Relaxed structures: ZnS

Biaxial strain was applied to ZnS in the (0001) plane. Positive strain is tensile. The atoms and the rest of the lattice relaxed, so that the only stress is the imposed one.

ZnS (R3m), -1% biaxial strain in the (0001) plane, relaxed in PBE (VASP):
{"group": "R3m", "cell": {"a": 3.81, "c": 47.496}, "sites": [["S", "3a", 0, 0, 0.0498], ["S", "3a", 0, 0, 0.3165], ["S", "3a", 0, 0, 0.5165], ["S", "3a", 0, 0, 0.7831], ["S", "3a", 0, 0, 0.9164], ["Zn", "3a", 0, 0, 0.0002], ["Zn", "3a", 0, 0, 0.2669], ["Zn", "3a", 0, 0, 0.4668], ["Zn", "3a", 0, 0, 0.7335], ["Zn", "3a", 0, 0, 0.8669]]}

ZnS (R3m), -2% biaxial strain in the (0001) plane, relaxed in PBE (VASP):
{"group": "R3m", "cell": {"a": 3.772, "c": 47.785}, "sites": [["S", "3a", 0, 0, 0.0838], ["S", "3a", 0, 0, 0.2171], ["S", "3a", 0, 0, 0.4837], ["S", "3a", 0, 0, 0.6837], ["S", "3a", 0, 0, 0.9504], ["Zn", "3a", 0, 0, 0.1329], ["Zn", "3a", 0, 0, 0.2663], ["Zn", "3a", 0, 0, 0.5329], ["Zn", "3a", 0, 0, 0.7329], ["Zn", "3a", 0, 0, 0.9995]]}

ZnS (R3m), -3% biaxial strain in the (0001) plane, relaxed in PBE (VASP):
{"group": "R3m", "cell": {"a": 3.733, "c": 48.083}, "sites": [["S", "3a", 0, 0, 0.0494], ["S", "3a", 0, 0, 0.3161], ["S", "3a", 0, 0, 0.5161], ["S", "3a", 0, 0, 0.7827], ["S", "3a", 0, 0, 0.916], ["Zn", "3a", 0, 0, 0.0007], ["Zn", "3a", 0, 0, 0.2673], ["Zn", "3a", 0, 0, 0.4673], ["Zn", "3a", 0, 0, 0.7339], ["Zn", "3a", 0, 0, 0.8673]]}

ZnS (R3m), -3% biaxial strain in the (0001) plane, other dimensions held, relaxed in PBE (VASP):
{"group": "R3m", "cell": {"a": 3.733, "c": 47.216}, "sites": [["S", "3a", 0, 0, 0.0496], ["S", "3a", 0, 0, 0.3163], ["S", "3a", 0, 0, 0.5163], ["S", "3a", 0, 0, 0.7829], ["S", "3a", 0, 0, 0.9162], ["Zn", "3a", 0, 0, 0.0005], ["Zn", "3a", 0, 0, 0.2671], ["Zn", "3a", 0, 0, 0.4671], ["Zn", "3a", 0, 0, 0.7337], ["Zn", "3a", 0, 0, 0.8671]]}
